Relaxed structures: TiPtO4

In TiPtO4, a fraction x of the O atoms was replaced by S. Every composition used one cell of 12 atoms with 8 of these sites, and the atoms and the lattice relaxed.

TiPtO4 (I41md), relaxed in PBEsol:
{"group": "I4_1md", "cell": {"a": 6.487, "c": 6.06}, "sites": [["O", "8b", 0, 0.3052, 0.2544], ["O", "8b", 0, 0.3055, 0.7389], ["Pt", "4a", 0, 0, 0.7499], ["Ti", "4a", 0, 0, 0.2435]]}

TiPtSO3 (Cm), unstable to distortion according to a learned potential, relaxed in PBEsol:
{"group": "Cm", "cell": {"a": 9.669, "b": 6.396, "c": 6.144, "beta": 128.49}, "sites": [["O", "2a", 0.1784, 0.5, 0.9311], ["O", "2a", 0.3171, 0, 0.0707], ["O", "4b", 0.0035, 0.1922, 0.9889], ["O", "4b", 0.486, 0.3134, 0.5036], ["Pt", "2a", 0.4753, 0.5, 0.2229], ["Pt", "2a", 0.4866, 0, 0.4941], ["S", "2a", 0.2138, 0.5, 0.4723], ["S", "2a", 0.2663, 0, 0.5397], ["Ti", "2a", 0.0161, 0.5, 0.9981], ["Ti", "2a", 0.0674, 0, 0.8259]]}

Ti2Pt2S5O3 (Cm), relaxed in PBEsol:
{"group": "Cm", "cell": {"a": 9.492, "b": 7.63, "c": 6.898, "beta": 133.26}, "sites": [["O", "2a", 0.0115, 0, 0.8247], ["O", "2a", 0.0626, 0, 0.2938], ["O", "2a", 0.4671, 0, 0.2642], ["Pt", "2a", 0.2436, 0, 0.2438], ["Pt", "2a", 0.467, 0, 0.9656], ["S", "2a", 0.008, 0.5, 0.68], ["S", "4b", 0.2449, 0.2377, 0.7893], ["S", "4b", 0.2485, 0.3151, 0.2821], ["Ti", "2a", 0.0411, 0, 0.5229], ["Ti", "2a", 0.2517, 0.5, 0.6018]]}

TiPtS3O (Cm), unstable to distortion according to a learned potential, relaxed in PBEsol:
{"group": "Cm", "cell": {"a": 10.675, "b": 7.771, "c": 6.468, "beta": 126.93}, "sites": [["O", "2a", 0.0915, 0.5, 0.33], ["O", "2a", 0.3314, 0, 0.6063], ["Pt", "2a", 0.031, 0, 0.7673], ["Pt", "2a", 0.4723, 0, 0.4802], ["S", "2a", 0.194, 0.5, 0.9135], ["S", "2a", 0.2953, 0, 0.0254], ["S", "4b", 0.0302, 0.1886, 0.043], ["S", "4b", 0.4512, 0.3064, 0.4362], ["Ti", "2a", 0.0109, 0.5, 0.9919], ["Ti", "2a", 0.1107, 0, 0.3874]]}

TiPtS4 (I41md), relaxed in PBEsol:
{"group": "I4_1md", "cell": {"a": 7.991, "c": 6.987}, "sites": [["Pt", "4a", 0, 0, 0.7633], ["S", "8b", 0, 0.2923, 0.2506], ["S", "8b", 0, 0.3109, 0.7493], ["Ti", "4a", 0, 0, 0.2171]]}
